Relaxed structures: Ti4HfCN4

In Ti4HfCN4, every Ti atom was replaced by V, Zr or W. Each began in the structure of Ti4HfCN4, and the atoms and the lattice relaxed within its symmetry.

Ti4HfCN4 (R3m), relaxed in r2SCAN (VASP):
{"group": "R3m", "cell": {"a": 3.062, "c": 37.3}, "sites": [["C", "3a", 0, 0, 0.5014], ["Hf", "3a", 0, 0, 0.3995], ["N", "3a", 0, 0, 0.1008], ["N", "3a", 0, 0, 0.2987], ["N", "3a", 0, 0, 0.6977], ["N", "3a", 0, 0, 0.9013], ["Ti", "3a", 0, 0, 0.2004], ["Ti", "3a", 0, 0, 0.6], ["Ti", "3a", 0, 0, 0.8027], ["Ti", "3a", 0, 0, 0.9974]]}

V4HfCN4 (R3m), relaxed in r2SCAN (VASP):
{"group": "R3m", "cell": {"a": 2.998, "c": 36.023}, "sites": [["C", "3a", 0, 0, 0.5022], ["Hf", "3a", 0, 0, 0.3994], ["N", "3a", 0, 0, 0.1024], ["N", "3a", 0, 0, 0.298], ["N", "3a", 0, 0, 0.6961], ["N", "3a", 0, 0, 0.9013], ["V", "3a", 0, 0, 0.1989], ["V", "3a", 0, 0, 0.6006], ["V", "3a", 0, 0, 0.8053], ["V", "3a", 0, 0, 0.9958]]}

W4HfCN4 (R3m), unstable to distortion according to a learned potential, relaxed in r2SCAN (VASP):
{"group": "R3m", "cell": {"a": 3.165, "c": 36.89}, "sites": [["C", "3a", 0, 0, 0.4989], ["Hf", "3a", 0, 0, 0.6018], ["N", "3a", 0, 0, 0.1001], ["N", "3a", 0, 0, 0.302], ["N", "3a", 0, 0, 0.702], ["N", "3a", 0, 0, 0.9], ["W", "3a", 0, 0, 0.1935], ["W", "3a", 0, 0, 0.3993], ["W", "3a", 0, 0, 0.8039], ["W", "3a", 0, 0, 0.9984]]}

W4HfCN4 (R3m), held on the lattice of Ti4HfCN4, relaxed in PBEsol (VASP):
{"group": "R3m", "cell": {"a": 3.038, "c": 37.038}, "sites": [["C", "3a", 0, 0, 0.5017], ["Hf", "3a", 0, 0, 0.3994], ["N", "3a", 0, 0, 0.1009], ["N", "3a", 0, 0, 0.299], ["N", "3a", 0, 0, 0.6985], ["N", "3a", 0, 0, 0.901], ["W", "3a", 0, 0, 0.0001], ["W", "3a", 0, 0, 0.1995], ["W", "3a", 0, 0, 0.5982], ["W", "3a", 0, 0, 0.8015]]}

W4HfCN4 (R3m), held on the lattice of Ti4HfCN4, relaxed in r2SCAN (VASP):
{"group": "R3m", "cell": {"a": 3.062, "c": 37.299}, "sites": [["C", "3a", 0, 0, 0.4982], ["Hf", "3a", 0, 0, 0.6009], ["N", "3a", 0, 0, 0.0994], ["N", "3a", 0, 0, 0.3008], ["N", "3a", 0, 0, 0.7008], ["N", "3a", 0, 0, 0.8996], ["W", "3a", 0, 0, 0.1974], ["W", "3a", 0, 0, 0.4024], ["W", "3a", 0, 0, 0.8015], ["W", "3a", 0, 0, 0.999]]}
